Computed properties of TiReSeTe3 (P3m1)

This crystal was built from TiMoSeTe3 (P3m1; itself made from MoTe2 by substitution) by replacing Mo by Zr, then replacing Zr by Re.

Method
Our DFT code relaxed the cell in r2SCAN+rVV10, with our DFT code's soft PAW datasets, plane waves to 500 eV, Gaussian smearing of 0.1 eV. That geometry also served for the hybrid HSE06 (our DFT code). A copy was also relaxed with rVV10 (our DFT code).

Computing times, on virtual CPUs of a shared AMD EPYC server
Method | k-points | One run
r2SCAN+rVV10 (our DFT code) | 11×11×3 | 2.5 min on 1 CPU
r2SCAN+rVV10 (VASP) | 11×11×3 | not given
rVV10 (our DFT code) | 11×11×3 | 1.8 min on 1 CPU
r2SCAN+rVV10+SOC (VASP) | 11×11×3 | not given
r2SCAN (VASP) | 11×11×3 | not given
HSE06 (our DFT code) | 10×10×3 | 1.9 min on 12 CPUs
HISS (our DFT code) | 6×6×2 | 2.2 min on 2 CPUs
PBEsol+DMFT (w2dynamics) | 10×10×2 | not given
One run is the wall time to compute the 6-atom cell from scratch, at fixed geometry with those k-points, plus any analysis of its bands, orbitals and charges, which differs between methods. DMFT's k-points and times are for primitive cells, which can have fewer atoms, and one run covers its bands and all the iterations of its loop.

A machine-learned potential finds that this structure, once disturbed, distorts and gains at least 27 meV per atom. r2SCAN+rVV10 tends to overstate a metal's moments. HSE06 tends to make a metal's bands too wide and its moments too large, so a GGA is often nearer to measurement. The density of states is a broadened average over interpolated bands, and can be 20% or more from the value at the Fermi level itself. The spins were started parallel, and another order may lie lower.

Structure
The crystal is trigonal (P3m1). Its primitive cell in fractional coordinates:
a, b, c = 3.616, 3.616, 13.435 Å; α, β, γ = 90°, 90°, 120°
Ti 0.3333 0.6667 0.2535
Se 0.3333 0.6667 0.6317
Re 0.6667 0.3333 0.7405
Te 0.6667 0.3333 0.1197
Te 0.6667 0.3333 0.3869
Te 0.3333 0.6667 0.8677

Properties
Property | Method and value
Formation energy (eV/atom) | r2SCAN+rVV10 gives −0.330, rVV10 gives −0.195
Spin moment per atom (μB) | r2SCAN+rVV10 gives 0.06, HSE06 gives 0.02, rVV10 gives 0.03
Volume per atom (Å³) | r2SCAN+rVV10 gives 25.35, rVV10 gives 26.19
Density of states at E_F (states/eV per atom) | r2SCAN+rVV10 gives 0.46, HSE06 gives 0.31, rVV10 gives 0.66

It has no band gap in r2SCAN+rVV10, and the states at the Fermi level are mainly Re d and Ti d. It has none in HSE06 either. With 14×14×4 k-points in place of 11×11×3, r2SCAN+rVV10 gives a spin moment per atom of 0.09 μB. LDA in the program GPAW disagrees on the volume per atom, giving 23.19 Å³. Dynamical mean-field theory (PBEsol+DMFT in w2dynamics; U = 3.7 eV and J = 0.57 eV on Ti d; a static U of 3 eV on Se p and 2 eV on Te p) describes the paramagnet at 600 K. Such results depend on U and J, and some true Mott insulators stay metals. The paramagnet is a Fermi liquid. It has a mass enhancement of 1.1 and no large unscreened d moment.